Relaxed structures: Na2PbMnCl6

One point defect at a time was put into Na2PbMnCl6: Na vacancy (site 1 of 2); Mn-on-Cl antisite (site 2 of 2); Cl interstitial. The perfect cell has 30 atoms. Its lattice was held, and the atoms relaxed.

Na2PbMnCl6 (R3), spin-polarized, relaxed in HSE06:
{"group": "R3", "cell": {"a": 6.97, "c": 18.742}, "sites": [["Cl", "9b", 0.0016, 0.7131, 0.394], ["Cl", "9b", 0.0353, 0.3408, 0.903], ["Mn", "3a", 0, 0, 0.3052], ["Na", "3a", 0, 0, 0.5066], ["Na", "3a", 0, 0, 0], ["Pb", "3a", 0, 0, 0.8001]]}

Na2PbMnCl6 (R3), spin-polarized, relaxed in PBEsol:
{"group": "R3", "cell": {"a": 6.89, "c": 18.427}, "sites": [["Cl", "9b", 0.0041, 0.7164, 0.3932], ["Cl", "9b", 0.0404, 0.3446, 0.903], ["Mn", "3a", 0, 0, 0.3058], ["Na", "3a", 0, 0, 0.0003], ["Na", "3a", 0, 0, 0.5073], ["Pb", "3a", 0, 0, 0.8009]]}

Na2PbMnCl6 (R3), spin-polarized, relaxed in r2SCAN+rVV10:
{"group": "R3", "cell": {"a": 6.863, "c": 18.507}, "sites": [["Cl", "9b", 0.0307, 0.3423, 0.9035], ["Cl", "9b", 0.048, 0.6747, 0.0616], ["Mn", "3a", 0, 0, 0.3061], ["Na", "3a", 0, 0, 0.5053], ["Na", "3a", 0, 0, 0.9966], ["Pb", "3a", 0, 0, 0.7997]]}

A neutral Na vacancy (site 1 of 2) in Na2PbMnCl6 (R3), 30-atom cell, spin-polarized, relaxed in HSE06:
29
Lattice="-6.97 0 0 3.485 -6.0362 0 0 0 18.7416" pbc="T T T"
Cl -5.335 -1.969 0.928
Cl -2.589 -3.644 0.958
Cl -2.382 -0.231 1.224
Pb 0.103 -4.062 2.358
Na -3.416 -1.931 3.235
Cl -1.317 -5.748 4.302
Cl 2.203 -4.176 4.324
Cl -0.888 -1.903 4.409
Mn -3.498 -5.993 5.67
Na -0.01 -3.957 6.189
Cl -2.524 -4.246 7.312
Cl 1.465 -6.01 7.351
Cl -5.933 -1.668 7.362
Pb -3.482 -1.982 8.762
Na -0.003 -0.001 9.514
Cl -0.924 -6.003 10.734
Cl 2.165 -3.847 10.677
Cl -1.272 -2.264 10.71
Mn 0.008 -4.028 11.998
Na -3.522 -2.083 12.615
Cl 0.864 -2.306 13.634
Cl 1.127 -5.801 13.675
Cl -2.068 -4.222 13.72
Pb 3.388 -6.024 15.277
Na -0.032 -4.082 15.685
Cl -4.555 -3.947 16.819
Cl -1.537 -2.057 17.034
Cl -4.411 -0.421 16.978
Mn -3.47 -2.05 18.304

A neutral Na vacancy (site 1 of 2) in Na2PbMnCl6 (R3), 30-atom cell, spin-polarized, relaxed in PBEsol:
29
Lattice="-6.8902 0 0 3.4451 -5.9671 0 0 0 18.4268" pbc="T T T"
Cl -5.292 -1.951 0.925
Cl -2.538 -3.607 0.951
Cl -2.381 -0.236 1.145
Pb 0.069 -3.983 2.308
Na -3.395 -1.909 3.188
Cl -1.347 -5.667 4.226
Cl 2.186 -4.175 4.255
Cl -0.846 -1.87 4.303
Mn -3.456 -5.924 5.573
Na -0.008 -3.925 6.085
Cl -2.516 -4.208 7.18
Cl -5.854 -1.631 7.205
Cl -1.978 -0.009 7.203
Pb -3.446 -1.969 8.636
Na -0.006 -0.006 9.364
Cl 2.099 -3.795 10.51
Cl -1.248 -2.28 10.541
Cl -0.894 -5.924 10.563
Mn 0.002 -3.994 11.832
Na -3.47 -2.057 12.425
Cl 1.138 -5.699 13.423
Cl 0.836 -2.261 13.407
Cl -2.01 -4.2 13.464
Pb -0.066 -0.011 15.061
Na -0.019 -4.034 15.446
Cl -4.466 -3.869 16.567
Cl -1.522 -2 16.726
Cl -4.398 -0.412 16.674
Mn -3.431 -2.011 18.005

A neutral Na vacancy (site 1 of 2) in Na2PbMnCl6 (R3), 30-atom cell, spin-polarized, relaxed in r2SCAN:
29
Lattice="-6.9159 0 0 3.4579 -5.9893 0 0 0 18.6496" pbc="T T T"
Cl -2.595 -3.657 0.98
Cl -5.313 -1.896 0.957
Cl -2.314 -0.25 1.189
Pb 0.089 -4.02 2.313
Na -3.396 -1.924 3.205
Cl -1.31 -5.719 4.271
Cl 2.201 -4.149 4.299
Cl -0.885 -1.894 4.361
Mn -3.467 -5.951 5.641
Na -0.008 -3.939 6.115
Cl 1.45 -5.953 7.304
Cl -2.477 -4.229 7.28
Cl -5.904 -1.682 7.313
Pb -3.457 -1.974 8.723
Na -0.004 -0.003 9.442
Cl 2.144 -3.835 10.638
Cl -0.936 -5.953 10.688
Cl -1.246 -2.236 10.668
Mn 0.002 -4 11.963
Na -3.491 -2.057 12.527
Cl 1.115 -5.758 13.614
Cl -2.061 -4.173 13.648
Cl 0.873 -2.265 13.584
Pb 3.377 -5.985 15.246
Na -0.033 -4.045 15.586
Cl -4.546 -3.889 16.785
Cl -4.372 -0.378 16.897
Cl -1.509 -2.066 16.955
Mn -3.445 -2.025 18.233

A neutral Na vacancy (site 1 of 2) in Na2PbMnCl6 (R3), 30-atom cell, spin-polarized, relaxed in r2SCAN+rVV10:
29
Lattice="-6.8627 0 0 3.4314 -5.9433 0 0 0 18.5073" pbc="T T T"
Cl -2.624 -3.67 0.996
Cl -5.287 -1.808 0.978
Cl -2.232 -0.274 1.175
Pb 0.087 -3.987 2.249
Na -3.369 -1.913 3.183
Cl -1.293 -5.681 4.217
Cl 2.187 -4.116 4.248
Cl -0.873 -1.895 4.296
Mn -3.437 -5.909 5.583
Na -0.005 -3.918 6.037
Cl 1.435 -5.898 7.238
Cl -2.436 -4.206 7.224
Cl -5.871 -1.689 7.248
Pb -3.431 -1.963 8.653
Na -0.006 -0.005 9.357
Cl -0.946 -5.91 10.607
Cl 2.131 -3.817 10.561
Cl -1.23 -2.204 10.59
Mn -0.002 -3.971 11.882
Na -3.466 -2.035 12.429
Cl 1.11 -5.718 13.517
Cl -2.06 -4.136 13.546
Cl 0.871 -2.226 13.492
Pb 3.354 -5.942 15.176
Na -0.039 -4.008 15.449
Cl -4.549 -3.84 16.692
Cl -1.483 -2.085 16.842
Cl -4.319 -0.344 16.776
Mn -3.42 -2.002 18.119

A neutral Mn-on-Cl antisite (site 2 of 2) in Na2PbMnCl6 (R3), 30-atom cell, spin-polarized, relaxed in HSE06:
30
Lattice="-6.97 0 0 3.485 -6.0362 0 0 0 18.7416" pbc="T T T"
Cl -2.552 -3.808 1.127
Cl -5.592 -2.139 1.077
Cl -2.564 -0.29 1.15
Pb -0.082 -4.066 2.497
Na -3.602 -2.061 3.056
Cl -5.014 0.001 4.302
Cl 2.073 -4.028 4.452
Cl -1.245 -2.03 4.474
Mn -0.531 -0.008 5.609
Na 0.165 -3.248 6.659
Mn -4.967 -0.589 6.683
Cl 1.035 -5.852 7.25
Cl -2.559 -4.463 7.243
Pb -3.633 -2.074 8.831
Na -6.889 -0.07 9.669
Cl 2.217 -4.001 10.707
Cl -4.382 -0.006 10.723
Cl -0.876 -2.217 10.974
Mn 0.12 -4.104 12.098
Na -3.33 -2.126 12.403
Cl 1.036 -5.895 13.696
Cl -1.936 -4.123 13.723
Cl 1.237 -2.445 13.825
Pb 0.076 -0.144 14.947
Na 0.039 -4.133 15.796
Cl -4.402 -4.103 16.927
Cl -1.312 -1.934 16.955
Cl -4.722 -0.284 16.972
Mn -3.504 -2.119 18.142
Na -0.062 -0.074 18.709

A neutral Mn-on-Cl antisite (site 2 of 2) in Na2PbMnCl6 (R3), 30-atom cell, spin-polarized, relaxed in PBEsol:
30
Lattice="-6.8902 0 0 3.4451 -5.9671 0 0 0 18.4268" pbc="T T T"
Cl -2.455 -3.729 1.109
Cl -5.462 -2.12 1.066
Cl -2.514 -0.275 1.132
Pb -0.028 -4.008 2.523
Na -3.482 -2.022 3.061
Cl -1.531 -5.952 4.228
Cl 2.119 -3.974 4.442
Cl -1.121 -2.012 4.495
Mn 2.967 -5.953 5.547
Mn -4.921 -0.494 6.542
Na 0.225 -3.219 6.672
Cl 1.081 -5.843 7.154
Cl -2.527 -4.414 7.158
Pb -3.707 -2.053 8.645
Na -0.004 -0.099 9.436
Cl 2.094 -3.968 10.48
Cl -4.392 -0.02 10.532
Cl -0.972 -2.306 10.638
Mn 0.047 -4.069 11.86
Na -3.343 -2.117 12.167
Cl 1.022 -5.814 13.41
Cl -1.928 -4.082 13.461
Cl 1.133 -2.414 13.509
Pb 0.046 -0.136 14.716
Na 0.04 -4.082 15.525
Cl -4.313 -4.016 16.638
Cl -1.309 -1.894 16.678
Cl -4.645 -0.316 16.674
Mn -3.444 -2.08 17.874
Na -0.017 -0.058 18.418

A neutral Mn-on-Cl antisite (site 2 of 2) in Na2PbMnCl6 (R3), 30-atom cell, spin-polarized, relaxed in r2SCAN:
30
Lattice="-6.9159 0 0 3.4579 -5.9893 0 0 0 18.6496" pbc="T T T"
Cl -2.528 -3.789 1.135
Cl -5.526 -2.082 1.081
Cl -2.497 -0.289 1.15
Pb -0.057 -4.024 2.492
Na -3.545 -2.036 3.05
Cl -1.494 -5.981 4.289
Cl 2.089 -3.975 4.471
Cl -1.21 -2.017 4.486
Mn -0.496 -0.001 5.596
Na 0.167 -3.29 6.616
Mn -4.945 -0.594 6.641
Cl -2.461 -4.41 7.238
Cl 1.12 -5.837 7.285
Pb -3.674 -2.064 8.806
Na 0.011 -0.079 9.499
Cl -0.976 -5.985 10.679
Cl 2.165 -4.021 10.671
Cl -0.886 -2.197 10.885
Mn 0.076 -4.075 12.043
Na -3.334 -2.11 12.295
Cl 0.973 -5.874 13.636
Cl -1.945 -4.036 13.664
Cl 1.233 -2.438 13.74
Pb 0.057 -0.14 14.852
Na 0.035 -4.095 15.702
Cl -4.374 -4.055 16.843
Cl -1.291 -1.928 16.876
Cl -4.673 -0.273 16.879
Mn -3.469 -2.091 18.064
Na -0.04 -0.064 18.584

A neutral Mn-on-Cl antisite (site 2 of 2) in Na2PbMnCl6 (R3), 30-atom cell, spin-polarized, relaxed in r2SCAN+rVV10:
30
Lattice="-6.8627 0 0 3.4314 -5.9433 0 0 0 18.5073" pbc="T T T"
Cl -2.523 -3.775 1.134
Cl -5.491 -2.05 1.071
Cl -2.462 -0.288 1.147
Pb -0.06 -3.984 2.481
Na -3.522 -2.018 3.021
Cl -1.515 -5.942 4.239
Cl 2.07 -3.92 4.466
Cl -1.225 -2.012 4.473
Mn 2.961 -5.941 5.547
Na 0.176 -3.244 6.616
Mn -4.865 -0.596 6.586
Cl -2.411 -4.362 7.184
Cl 1.131 -5.79 7.255
Pb -3.643 -2.065 8.762
Na 0.001 -0.092 9.349
Cl -1.005 -5.93 10.596
Cl 2.153 -4.035 10.594
Cl -0.855 -2.155 10.803
Mn 0.069 -4.049 11.962
Na -3.312 -2.095 12.168
Cl 0.92 -5.858 13.553
Cl -1.939 -3.961 13.574
Cl 1.259 -2.442 13.641
Pb 0.053 -0.144 14.706
Na 0.033 -4.063 15.585
Cl -4.345 -4.029 16.702
Cl -1.271 -1.918 16.74
Cl -4.642 -0.259 16.743
Mn -3.443 -2.072 17.921
Na -0.041 -0.061 18.422

A neutral Cl interstitial in Na2PbMnCl6 (R3), 30-atom cell, spin-polarized, relaxed in HSE06:
31
Lattice="-6.97 0 0 3.485 -6.0362 0 0 0 18.7416" pbc="T T T"
Cl -2.526 -3.938 1.042
Cl -2.46 -0.523 1.005
Cl -5.47 -2.137 1.078
Pb -0.076 -4.07 2.286
Na -3.326 -2.146 3.118
Cl -0.631 -2.112 3.959
Cl 2.199 -4.834 4.124
Cl -1.617 -5.446 4.681
Cl -3.602 -2.369 5.838
Mn -3.417 -4.761 5.938
Na 0.115 -3.615 6.079
Cl 1.822 -5.418 7.317
Cl -2.071 -4.502 7.754
Cl 0.728 -1.882 8.014
Pb -3.708 -1.984 8.74
Na -0.05 -0.035 9.814
Cl -0.896 -6.01 10.736
Cl -4.737 -3.801 10.716
Cl -1.293 -2.249 10.859
Mn 0 -4.003 12.001
Na -3.446 -2.047 12.567
Cl 1.044 -5.772 13.608
Cl -1.996 -4.109 13.684
Cl 1.05 -2.347 13.672
Pb 0.007 -0.078 14.982
Na 0.015 -4.14 15.709
Cl -1.3 -1.999 16.832
Cl -4.455 -4.101 16.904
Cl -4.713 -0.317 16.874
Mn -3.469 -2.129 18.116
Na -0.016 -0.185 18.662

A neutral Cl interstitial in Na2PbMnCl6 (R3), 30-atom cell, spin-polarized, relaxed in PBEsol:
31
Lattice="-6.8902 0 0 3.4451 -5.9671 0 0 0 18.4268" pbc="T T T"
Cl -2.439 -3.927 0.941
Cl -5.408 -2.267 1.021
Cl -2.493 -0.557 0.966
Pb -0.099 -4.129 2.342
Na -3.324 -2.236 3.023
Cl -0.635 -2.045 3.855
Cl 2.192 -4.769 4.05
Cl -1.595 -5.386 4.675
Cl -3.55 -2.317 5.719
Mn -3.393 -4.657 5.888
Na 0.098 -3.506 6.008
Cl 1.766 -5.357 7.222
Cl -2.074 -4.352 7.703
Cl 0.76 -1.744 7.853
Pb -3.579 -1.865 8.576
Na 3.405 -5.939 9.692
Cl -4.712 -3.674 10.511
Cl -0.843 -5.876 10.563
Cl -1.264 -2.224 10.655
Mn 0.022 -3.925 11.787
Na -3.404 -2.015 12.361
Cl 1.061 -5.68 13.342
Cl -1.952 -4.08 13.424
Cl 1.029 -2.338 13.443
Pb 0.005 -0.083 14.729
Na 0.001 -4.125 15.462
Cl -1.349 -1.986 16.517
Cl -4.396 -4.078 16.621
Cl -4.659 -0.397 16.595
Mn -3.446 -2.158 17.809
Na -0.023 -0.27 18.37

A neutral Cl interstitial in Na2PbMnCl6 (R3), 30-atom cell, spin-polarized, relaxed in r2SCAN:
31
Lattice="-6.9159 0 0 3.4579 -5.9893 0 0 0 18.6496" pbc="T T T"
Cl -2.411 -0.506 1.019
Cl -2.551 -3.905 1.064
Cl -5.434 -2.074 1.088
Pb -0.088 -4.033 2.282
Na -3.333 -2.086 3.117
Cl -0.632 -2.082 3.979
Cl 2.156 -4.801 4.09
Cl -1.591 -5.454 4.632
Cl -3.569 -2.378 5.805
Mn -3.39 -4.753 5.904
Na 0.123 -3.634 6.042
Cl 1.79 -5.441 7.291
Cl -2.034 -4.484 7.725
Cl 0.729 -1.891 7.954
Pb -3.635 -1.942 8.681
Na -0.048 -0.026 9.717
Cl -0.9 -5.952 10.691
Cl -4.698 -3.775 10.658
Cl -1.266 -2.218 10.799
Mn 0.011 -3.968 11.942
Na -3.426 -2.029 12.472
Cl 1.022 -5.742 13.545
Cl -1.985 -4.05 13.616
Cl 1.062 -2.334 13.615
Pb 0.007 -0.07 14.91
Na 0.015 -4.101 15.616
Cl -4.438 -4.047 16.832
Cl -1.293 -1.997 16.769
Cl -4.654 -0.294 16.807
Mn -3.446 -2.103 18.057
Na -0.012 -0.166 18.531

A neutral Cl interstitial in Na2PbMnCl6 (R3), 30-atom cell, spin-polarized, relaxed in r2SCAN+rVV10:
31
Lattice="-6.8627 0 0 3.4314 -5.9433 0 0 0 18.5073" pbc="T T T"
Cl -2.363 -0.492 1.031
Cl -2.578 -3.873 1.091
Cl -5.397 -2.001 1.107
Pb -0.096 -3.989 2.253
Na -3.33 -2.02 3.113
Cl 2.129 -4.793 4.04
Cl -0.629 -2.068 3.983
Cl -1.558 -5.456 4.565
Mn -3.357 -4.762 5.847
Cl -3.554 -2.392 5.753
Na 0.144 -3.642 5.989
Cl 1.767 -5.446 7.243
Cl -1.995 -4.468 7.662
Cl 0.726 -1.892 7.88
Pb -3.577 -1.908 8.595
Na -0.043 -0.02 9.623
Cl -0.908 -5.904 10.612
Cl -4.654 -3.748 10.566
Cl -1.251 -2.18 10.709
Mn 0.018 -3.933 11.845
Na -3.405 -2.01 12.356
Cl 0.999 -5.709 13.449
Cl -1.978 -3.994 13.514
Cl 1.073 -2.318 13.522
Pb 0.004 -0.063 14.796
Na 0.012 -4.063 15.49
Cl -4.425 -4.004 16.713
Cl -1.279 -1.992 16.655
Cl -4.608 -0.267 16.688
Mn -3.424 -2.077 17.941
Na -0.01 -0.146 18.368
